Computed properties of BaGa4O7 (Pmn21)

The starting structure is a calculated one from the Alexandria database (agm006045339).

How was it computed?
The geometry is from HSE06 (VASP, 520 eV cutoff) under symmetry constraints. Single-point runs followed with r2SCAN-L (VASP). Values from r2SCAN (VASP) and the machine-learned potential SevenNet-l3i5 follow a separate relaxation.

Computing times, on virtual CPUs of a shared Intel Xeon server
Method | k-points | One run
HSE06 (VASP) | 1×3×3 | 7.8 min on 16 CPUs
r2SCAN (VASP) | 2×4×4 | 3.4 min on 12 CPUs
r2SCAN-L (VASP) | 2×4×4 | 4.1 min on 6 CPUs
DD-r2SCANH (VASP) | 1×2×2 | 6.7 min on 8 CPUs
SevenNet-l3i5 | n/a | 1.6 s on 1 CPU
One run is the wall time to compute the 24-atom cell from scratch, at fixed geometry with those k-points, plus any analysis of its bands, orbitals and charges, which differs between methods. One run of DD-r2SCANH (VASP) leaves out the run for its permittivity. Semilocal runs correct the energies, forces and stresses of HSE06 (VASP) for a coarse k-mesh, and a single run's time leaves them out.

r2SCAN-L is an orbital-free form of r2SCAN, which takes the density's Laplacian in place of the kinetic energy density. r2SCAN-L typically makes a semiconductor's gap 0.8 eV too narrow. The HSE06 k-mesh is coarse, which can put its gap about 0.1 eV off.

What does the calculation predict?
Property | Method and value
Band gap (eV) | HSE06 gives 4.65, r2SCAN gives 3.40, r2SCAN-L gives 3.13
Formation energy (eV/atom) | HSE06 gives −2.195, r2SCAN gives −2.297, SevenNet-l3i5 gives −2.061
Volume per atom (Å³) | HSE06 gives 14.80, r2SCAN gives 14.30, SevenNet-l3i5 gives 15.10
Bulk modulus (GPa) | SevenNet-l3i5 gives 35
Harmonic-mean electron mass (m_e) | r2SCAN gives 0.351
Harmonic-mean hole mass (m_e) | r2SCAN gives 2.54

In HSE06 the gap is direct; the valence edge is mainly O p; the conduction edge is mainly Ga s and O s. The hybrid DD-r2SCANH in the program VASP disagrees on the band gap, giving 6.12 eV.

What is known of its stability?
At 0 K, SevenNet-l3i5 finds no imaginary vibration at the zone centre.

Where are the atoms?
Orthorhombic, Pmn21 (No. 31), with a = 13.260 Å, b = 5.303 Å, c = 5.052 Å
O 2a (0, 0.193, 0.636), 4b (0.1284, 0.263, 0.163), 4b (0.3687, 0.342, 0.102), 4b (0.2272, 0.146, 0.668)
Ga 4b (0.1180, 0.325, 0.518), 4b (0.2510, 0.182, 0.032)
Ba 2a (0, 0.847, 0.989)

Ba has 5 O at 2.56 to 2.92 Å; Ga has 4 O at 1.81 to 1.89 Å.